Trigonal InGa5Al2Se8 from first principles

The starting structure is that of GaSe (P6_3mc), with 1/4 of the Ga replaced by Al and 1/8 of the Ga replaced by In in one ordered arrangement.

PBE+D3(BJ): plane-wave DFT (GPAW), gave the structure
SevenNet-l3i5+D3(BJ): machine-learned potential, relaxed for itself

Computing times, on virtual CPUs of a shared server
Method | k-points | One run
PBE+D3(BJ) (GPAW) | 8×8×1 | 1.8 min on 4 CPUs
r2SCAN+D4 (VASP) | 8×8×1 | not given
SevenNet-l3i5+D3(BJ) | n/a | 1.2 s on 1 CPU
One run is the wall time to compute the 16-atom cell from scratch, at fixed geometry with those k-points, plus any analysis of its bands, orbitals and charges, which differs between methods.

Formation energy (eV/atom): PBE+D3(BJ) gives −0.571, SevenNet-l3i5+D3(BJ) gives −0.565
Bulk modulus (GPa): SevenNet-l3i5+D3(BJ) gives 31

At 0 K, SevenNet-l3i5+D3(BJ) finds no imaginary vibration in a supercell of 64 atoms.

The crystal is trigonal (P3m1). Its primitive cell in extended XYZ format, in Å:
16
Lattice="3.795 0 0 -1.8975 3.2865 0 0 0 32.2525" pbc="T T T"
Al 0 2.191 17.328
Al 1.897 1.096 9.315
Ga 1.897 1.096 6.819
Ga 0 2.191 1.344
Ga 0 0 25.631
Ga 0 2.191 31.144
Ga 0 2.191 14.831
Se 0 2.191 21.602
Se 0 0 29.962
Se 0 0 2.516
Se 0 2.191 10.447
Se 0 2.191 5.631
Se 1.897 1.096 18.461
Se 0 2.191 26.811
Se 1.897 1.096 13.642
In 0 0 23.019